Relaxed structures: Ag2VPO6

Hydrostatic pressure was applied to Ag2VPO6. The atoms and the lattice relaxed at each pressure.

Ag2VPO6 (C2/m), at 2 GPa, relaxed in r2SCAN:
{"group": "C2/m", "cell": {"a": 12.166, "b": 6.229, "c": 6.275, "beta": 91.16}, "sites": [["Ag", "8j", 0.1176, 0.2455, 0.111], ["O", "4i", 0.0053, 0.5, 0.2919], ["O", "4i", 0.0895, 0, 0.856], ["O", "4i", 0.2064, 0.5, 0.783], ["O", "4i", 0.2236, 0.5, 0.3168], ["O", "8j", 0.1183, 0.1989, 0.5134], ["P", "4i", 0.1506, 0, 0.6461], ["V", "4i", 0.1174, 0.5, 0.5862]]}

Ag2VPO6 (C2/m), at 2 GPa, relaxed in PBEsol:
{"group": "C2/m", "cell": {"a": 12.136, "b": 6.227, "c": 6.216, "beta": 92.04}, "sites": [["Ag", "8j", 0.1137, 0.2511, 0.1078], ["O", "4i", 0.0055, 0.5, 0.2902], ["O", "4i", 0.0926, 0, 0.8621], ["O", "4i", 0.2088, 0.5, 0.7842], ["O", "4i", 0.2208, 0.5, 0.3152], ["O", "8j", 0.1177, 0.1995, 0.5137], ["P", "4i", 0.152, 0, 0.6479], ["V", "4i", 0.1175, 0.5, 0.586]]}

Ag2VPO6 (C2/m), at 4 GPa, relaxed in r2SCAN:
{"group": "C2/m", "cell": {"a": 12.032, "b": 6.208, "c": 6.221, "beta": 91.57}, "sites": [["Ag", "8j", 0.1182, 0.2466, 0.1057], ["O", "4i", 0.0045, 0.5, 0.2901], ["O", "4i", 0.0849, 0, 0.8515], ["O", "4i", 0.2094, 0.5, 0.782], ["O", "4i", 0.2244, 0.5, 0.3125], ["O", "8j", 0.118, 0.1995, 0.5087], ["P", "4i", 0.1489, 0, 0.6438], ["V", "4i", 0.118, 0.5, 0.5841]]}

Ag2VPO6 (C2/m), at 4 GPa, relaxed in PBEsol:
{"group": "C2/m", "cell": {"a": 11.987, "b": 6.206, "c": 6.162, "beta": 92.35}, "sites": [["Ag", "8j", 0.1168, 0.2513, 0.1022], ["O", "4i", 0.0048, 0.5, 0.2882], ["O", "4i", 0.0867, 0, 0.8567], ["O", "4i", 0.2118, 0.5, 0.7833], ["O", "4i", 0.2219, 0.5, 0.3104], ["O", "8j", 0.1174, 0.2001, 0.5084], ["P", "4i", 0.1498, 0, 0.6452], ["V", "4i", 0.1179, 0.5, 0.5838]]}

Ag2VPO6 (C2/m), at 6 GPa, relaxed in r2SCAN:
{"group": "C2/m", "cell": {"a": 11.919, "b": 6.189, "c": 6.17, "beta": 91.82}, "sites": [["Ag", "8j", 0.1192, 0.2475, 0.1008], ["O", "4i", 0.0039, 0.5, 0.2884], ["O", "4i", 0.0805, 0, 0.8474], ["O", "4i", 0.2116, 0.5, 0.7815], ["O", "4i", 0.2252, 0.5, 0.3087], ["O", "8j", 0.1178, 0.2, 0.5044], ["P", "4i", 0.1474, 0, 0.6416], ["V", "4i", 0.1186, 0.5, 0.5822]]}

Ag2VPO6 (C2/m), at 6 GPa, relaxed in PBEsol:
{"group": "C2/m", "cell": {"a": 11.865, "b": 6.187, "c": 6.112, "beta": 92.61}, "sites": [["Ag", "8j", 0.1186, 0.2517, 0.0971], ["O", "4i", 0.0041, 0.5, 0.2864], ["O", "4i", 0.082, 0, 0.8522], ["O", "4i", 0.2143, 0.5, 0.7826], ["O", "4i", 0.2228, 0.5, 0.3065], ["O", "8j", 0.1172, 0.2006, 0.5038], ["P", "4i", 0.1481, 0, 0.6428], ["V", "4i", 0.1184, 0.5, 0.5818]]}

Ag2VPO6 (C2/m), at 8 GPa, relaxed in r2SCAN:
{"group": "C2/m", "cell": {"a": 11.82, "b": 6.17, "c": 6.123, "beta": 91.99}, "sites": [["Ag", "8j", 0.1201, 0.2483, 0.0962], ["O", "4i", 0.0034, 0.5, 0.2868], ["O", "4i", 0.0767, 0, 0.8438], ["O", "4i", 0.2135, 0.5, 0.7811], ["O", "4i", 0.2261, 0.5, 0.3055], ["O", "8j", 0.1177, 0.2004, 0.5006], ["P", "4i", 0.1459, 0, 0.6397], ["V", "4i", 0.119, 0.5, 0.5806]]}

Ag2VPO6 (C2/m), at 8 GPa, relaxed in PBEsol:
{"group": "C2/m", "cell": {"a": 11.76, "b": 6.17, "c": 6.066, "beta": 92.84}, "sites": [["Ag", "8j", 0.1197, 0.2523, 0.0924], ["O", "4i", 0.0035, 0.5, 0.2847], ["O", "4i", 0.0779, 0, 0.8482], ["O", "4i", 0.2165, 0.5, 0.7822], ["O", "4i", 0.2236, 0.5, 0.3032], ["O", "8j", 0.117, 0.2011, 0.4997], ["P", "4i", 0.1466, 0, 0.6407], ["V", "4i", 0.119, 0.5, 0.5801]]}
